Relaxed structures: KInH2O2

In KInH2O2, every K atom was replaced by Rb, Ag or Tl. Each began in the structure of KInH2O2, and the atoms and the lattice relaxed within its symmetry.

KInH2O2 (Amm2), unstable to distortion according to a learned potential, relaxed in rev-vdW-DF2 (VASP):
{"group": "Amm2", "cell": {"a": 3.929, "b": 3.984, "c": 11.625}, "sites": [["H", "2a", 0, 0, 0.9244], ["H", "2b", 0.5, 0, 0.07], ["In", "2a", 0, 0, 0.6459], ["K", "2b", 0.5, 0, 0.3656], ["O", "2a", 0, 0, 0.8401], ["O", "2b", 0.5, 0, 0.154]]}

TlInH2O2 (Amm2), held on the lattice of KInH2O2, relaxed in rev-vdW-DF2 (VASP):
{"group": "Amm2", "cell": {"a": 3.933, "b": 3.979, "c": 11.625}, "sites": [["H", "2a", 0, 0, 0.919], ["H", "2b", 0.5, 0, 0.074], ["In", "2a", 0, 0, 0.6397], ["O", "2a", 0, 0, 0.8347], ["O", "2b", 0.5, 0, 0.1583], ["Tl", "2b", 0.5, 0, 0.3744]]}
